Computed properties of FeRu5Sn6 (C2/m)

This crystal was built from FeSn (P6/mmm) by replacing 83.3% of the Fe by Ru in an ordered pattern.

How was it computed?
PBEsol: plane-wave DFT (our DFT code), gave the structure
HSE06: hybrid DFT (our DFT code), at the PBEsol geometry
PET-OMat-S: machine-learned potential, relaxed for itself

Computing times, on virtual CPUs of a shared AMD EPYC server
Method | k-points | One run
PBEsol (our DFT code) | 7×7×7 | 2.7 min on 2 CPUs
r2SCAN (VASP) | 7×7×7 | not given
HSE06 (our DFT code) | 7×7×7 | 2.6 min on 16 CPUs
PET-OMat-S | n/a | under 1 s on 1 CPU
One run is the wall time to compute the 12-atom cell from scratch, at fixed geometry with those k-points, plus any analysis of its bands, orbitals and charges, which differs between methods.

HSE06 tends to make a metal's bands too wide and its moments too large, so a GGA is often nearer to measurement. Bulk FeRu5Sn6 was computed with parallel spins. At its relaxed geometry under PBEsol, the lower of two antiparallel starts ends within 15 meV per magnetic atom, so the true order is left open.

Where are the atoms?
data_FeRu5Sn6
_symmetry_space_group_name_H-M 'C2/m'
_symmetry_Int_Tables_number 12
_cell_length_a 10.863
_cell_length_b 8.72
_cell_length_c 5.402
_cell_angle_alpha 90
_cell_angle_beta 116.53
_cell_angle_gamma 90
loop_
_atom_site_label
_atom_site_fract_x
_atom_site_fract_y
_atom_site_fract_z
Ru1 0.2428 0 0.5273
Ru2 0 0.5 0
Ru3 0 0 0
Ru4 0 0.5 0.5
Fe1 0 0 0.5
Sn1 0.2534 0 0.026
Sn2 0.0871 0.2513 0.3295

What does the calculation predict?
Property | Method and value
Formation energy (eV/atom) | PBEsol gives −0.042, PET-OMat-S gives −0.050
Spin moment per atom (μB) | PBEsol gives 0.37, HSE06 gives 0.52
Volume per atom (Å³) | PBEsol gives 19.08, PET-OMat-S gives 19.83
Bulk modulus (GPa) | PET-OMat-S gives 131

It has no band gap in PBEsol, and the states at the Fermi level are mainly Ru d. It has none in HSE06 either.

What is known of its stability?
At 0 K, PBEsol finds no imaginary vibration at the zone centre. Its PBEsol energy of mixing from FeSn and RuSn in the P6/mmm structure is −43 meV/atom.